Tetragonal CaHfN2 from first principles

CaHfN2 was derived from ZnHfN2 (I-42d) by replacing Zn by Ca.

Method
Our DFT code relaxed the cell in r2SCAN, with our DFT code's soft PAW datasets, plane waves to 500 eV, Gaussian smearing of 0.02 eV. That geometry also served for the hybrid HSE06 (our DFT code). A copy was also relaxed with PBEsol (our DFT code).

Computing times, on virtual CPUs of a shared AMD EPYC server
Method | k-points | One run
r2SCAN (our DFT code) | 7×7×7 | 55 s on 1 CPU
PBEsol (our DFT code) | 7×7×7 | 27 s on 1 CPU
LAK (VASP) | 7×7×7 | not given
MS-B86bl (VASP) | 7×7×7 | not given
DD-RSH-CAM (our DFT code) | 4×4×4 | 1.9 min on 1 CPU
HSE06 (our DFT code) | 3×3×3 | 39 s on 1 CPU
HSE06+BSE (VASP) | 7×7×7 | not given
One run is the wall time to compute the 8-atom cell from scratch, at fixed geometry with those k-points, plus any analysis of its bands, orbitals and charges, which differs between methods. One run of DD-RSH-CAM (our DFT code) leaves out the run for its permittivity. Semilocal runs correct the energies, forces and stresses of HSE06 (our DFT code) for a coarse k-mesh, and a single run's time leaves them out. The time of a method with +BSE in its name includes its semilocal bands and screening, but not the run whose gap it borrows.

The cell's proportions changed by 29% as it relaxed. The HSE06 k-mesh is coarse, which can put its gap about 0.05 eV off.

Structure
data_CaHfN2
_symmetry_space_group_name_H-M 'I-42d'
_symmetry_Int_Tables_number 122
_cell_length_a 5.428
_cell_length_b 5.428
_cell_length_c 8.911
_cell_angle_alpha 90
_cell_angle_beta 90
_cell_angle_gamma 90
loop_
_atom_site_label
_atom_site_fract_x
_atom_site_fract_y
_atom_site_fract_z
N1 0.25 0.1968 0.375
Ca1 0 0 0
Hf1 0 0 0.5

Ca has 4 N at 2.41 Å; Hf has 4 N at 2.06 Å.

Properties
Band gap (eV): r2SCAN gives 3.00, HSE06 gives 3.54, PBEsol gives 2.50
Formation energy (eV/atom): r2SCAN gives −1.608, PBEsol gives −1.465
Volume per atom (Å³): r2SCAN gives 16.41, PBEsol gives 16.07
Mean static permittivity: r2SCAN gives 11.0, PBEsol gives 11.8
Bulk modulus (GPa): PBEsol gives 84
Harmonic-mean electron mass (m_e): r2SCAN gives 0.523, HSE06 gives 0.469, PBEsol gives 0.489

In r2SCAN the gap is indirect; the valence edge is mainly N p; the conduction edge is mainly Ca s and N s. The machine-learned potential MACE-MPA-0+D3(BJ) disagrees on the bulk modulus, giving 119 GPa. Excitons were added by the Bethe-Salpeter equation (HSE06+BSE, in VASP), on r2SCAN bands moved rigidly to the gap of HSE06. In tests, such excitons' binding energies lay 10 to 90% above those of published calculations. The ions are held still. In a polar crystal their screening weakens the real binding, at times severalfold if it is well under 1 eV. The equation's k-mesh and limited bands can put its refractive index 5% off, or 10% near the absorption edge. HSE06's gap is often 1 to 3 eV too narrow in a wide-gap crystal, and about 1 eV in a thin film, which puts the excitons too low by as much, and an index up to 15% too high. In HSE06+BSE, the lowest direct exciton's binding energy is 0.41 eV, the lowest bright exciton's energy is 3.25 eV and the mean refractive index at 589 nm is 2.52. The binding energy counts from the smallest direct gap, and that exciton is bright.

Experiment
A sample of this composition has been made, with a cell that fits Fm-3m (Rom et al., 2024).

Stability
At 0 K, r2SCAN finds no imaginary vibration at the zone centre.